Relaxed structures: InGaAl2Sb4

Shear strain was applied to InGaAl2Sb4 between [010] and [100]. The strain is the decrease of the right angle between them, in hundredths of a radian. Indices refer to the conventional cell of the ordered crystal (P222). On the tetragonal axes of the simpler crystal in which Al and Ga aren't told apart, [010] is of the type <100> and [100] is of the type <001>. Only the atoms relaxed in the strained cells.

InGaAl2Sb4 (P222), relaxed in r2SCAN (VASP):
{"group": "P222", "cell": {"a": 3.185, "b": 7.808, "c": 7.892}, "sites": [["Al", "1b", 0.5, 0, 0], ["Al", "1c", 0, 0.5, 0], ["Ga", "1h", 0.5, 0.5, 0.5], ["In", "1d", 0, 0, 0.5], ["Sb", "4u", 0.2661, 0.257, 0.7669]]}

InGaAl2Sb4 (P222), +1.12% shear strain between [010] and [100], relaxed in r2SCAN (VASP):
{"group": "P2", "cell": {"a": 3.186, "b": 7.892, "c": 7.808, "beta": 90.64}, "sites": [["Al", "1b", 0, 0.0005, 0.5], ["Al", "1c", 0.5, 0.0003, 0], ["Ga", "1d", 0.5, 0.5, 0.5], ["In", "1a", 0, 0.5007, 0], ["Sb", "2e", 0.2653, 0.2328, 0.2568], ["Sb", "2e", 0.2668, 0.7664, 0.7429]]}

InGaAl2Sb4 (P222), +1.12% shear strain between [010] and [100], relaxed in PBEsol (VASP):
{"group": "P2", "cell": {"a": 3.132, "b": 7.842, "c": 7.782, "beta": 90.64}, "sites": [["Al", "1b", 0, 0.0004, 0.5], ["Al", "1c", 0.5, 0.0005, 0], ["Ga", "1d", 0.5, 0.5003, 0.5], ["In", "1a", 0, 0.5005, 0], ["Sb", "2e", 0.2681, 0.2347, 0.2577], ["Sb", "2e", 0.2693, 0.7644, 0.7423]]}

InGaAl2Sb4 (P222), +2.25% shear strain between [010] and [100], relaxed in r2SCAN (VASP):
{"group": "P2", "cell": {"a": 3.186, "b": 7.892, "c": 7.809, "beta": 91.29}, "sites": [["Al", "1b", 0, 0.0011, 0.5], ["Al", "1c", 0.5, 0.0008, 0], ["Ga", "1d", 0.5, 0.5002, 0.5], ["In", "1a", 0, 0.5011, 0], ["Sb", "2e", 0.2649, 0.2323, 0.2568], ["Sb", "2e", 0.2671, 0.7661, 0.7429]]}

InGaAl2Sb4 (P222), +2.25% shear strain between [010] and [100], relaxed in PBEsol (VASP):
{"group": "P2", "cell": {"a": 3.132, "b": 7.842, "c": 7.782, "beta": 91.29}, "sites": [["Al", "1b", 0, 0.0009, 0.5], ["Al", "1c", 0.5, 0.0009, 0], ["Ga", "1d", 0.5, 0.5006, 0.5], ["In", "1a", 0, 0.501, 0], ["Sb", "2e", 0.2675, 0.2343, 0.2577], ["Sb", "2e", 0.2698, 0.764, 0.7422]]}

InGaAl2Sb4 (P222), +3.38% shear strain between [010] and [100], relaxed in r2SCAN (VASP):
{"group": "P2", "cell": {"a": 3.186, "b": 7.892, "c": 7.809, "beta": 91.94}, "sites": [["Al", "1b", 0, 0.0016, 0.5], ["Al", "1c", 0.5, 0.0011, 0], ["Ga", "1d", 0.5, 0.5004, 0.5], ["In", "1a", 0, 0.5017, 0], ["Sb", "2e", 0.2643, 0.2318, 0.2567], ["Sb", "2e", 0.2676, 0.7658, 0.7428]]}

InGaAl2Sb4 (P222), +3.38% shear strain between [010] and [100], relaxed in PBEsol (VASP):
{"group": "P2", "cell": {"a": 3.133, "b": 7.842, "c": 7.783, "beta": 91.94}, "sites": [["Al", "1b", 0, 0.0013, 0.5], ["Al", "1c", 0.5, 0.0014, 0], ["Ga", "1d", 0.5, 0.5009, 0.5], ["In", "1a", 0, 0.5015, 0], ["Sb", "2e", 0.2667, 0.2338, 0.2576], ["Sb", "2e", 0.2707, 0.7636, 0.7422]]}
